Crystal record: K2CaSnO4 (P2/m)

The starting structure is a calculated one from the Alexandria database (agm004811554).

Method
We optimised the atoms and lattice with plane-wave r2SCAN in our DFT code, keeping the symmetry. We then ran the hybrid HSE06 (our DFT code) on the result. For comparison we relaxed it with PBEsol (our DFT code) and the machine-learned potential MACE-MPA-0+D3(BJ).

Computing times, on virtual CPUs of a shared AMD EPYC server
Method | k-points | One run
r2SCAN (our DFT code) | 5×8×4 | 42 s on 1 CPU
PBEsol (our DFT code) | 5×8×4 | 36 s on 1 CPU
r2SCAN+D3(BJ) (our DFT code) | 5×8×4 | 23 s on 1 CPU
mBEEF (VASP) | 5×8×4 | not given
Hartree-Fock (VASP) | 3×4×2 | not given
HSE06 (our DFT code) | 3×4×2 | 32 s on 1 CPU
MACE-MPA-0+D3(BJ) | n/a | under 1 s on 1 CPU
One run is the wall time to compute the 8-atom cell from scratch, at fixed geometry with those k-points, plus any analysis of its bands, orbitals and charges, which differs between methods.

Properties
Band gap (eV): r2SCAN gives 2.70, HSE06 gives 3.70, PBEsol gives 2.06
Formation energy (eV/atom): r2SCAN gives −2.143, PBEsol gives −2.013, MACE-MPA-0+D3(BJ) gives −2.208
Volume per atom (Å³): r2SCAN gives 14.89, PBEsol gives 14.77, MACE-MPA-0+D3(BJ) gives 15.02
Mean static permittivity: r2SCAN gives 10.9, PBEsol gives 12.1
Bulk modulus (GPa): PBEsol gives 84, MACE-MPA-0+D3(BJ) gives 79
Harmonic-mean electron mass (m_e): r2SCAN gives 0.364, PBEsol gives 0.344
Mean electronic permittivity: r2SCAN gives 3.34, PBEsol gives 3.65
Shear modulus (GPa): PBEsol gives 49, MACE-MPA-0+D3(BJ) gives 47

In r2SCAN the gap is direct; the valence edge is mainly O p. Hartree-Fock typically makes a semiconductor's gap 5.9 eV too wide. Hartree-Fock in the program VASP disagrees on the band gap, giving 11.91 eV.

Stability
At 0 K, r2SCAN finds no imaginary vibration at the zone centre.

Structure
The crystal is monoclinic (P2/m). Its primitive cell in extended XYZ format, in Å:
8
Lattice="5.8364 0 0.0043 0 3.3326 0 -1.9559 0 6.124" pbc="T T T"
O 0.212 0 4.177
O 3.669 0 1.952
O 1.097 1.666 1.919
O 2.784 1.666 4.209
K 0 0 0
K 2.918 1.666 0.002
Ca -0.978 1.666 3.062
Sn 1.94 0 3.064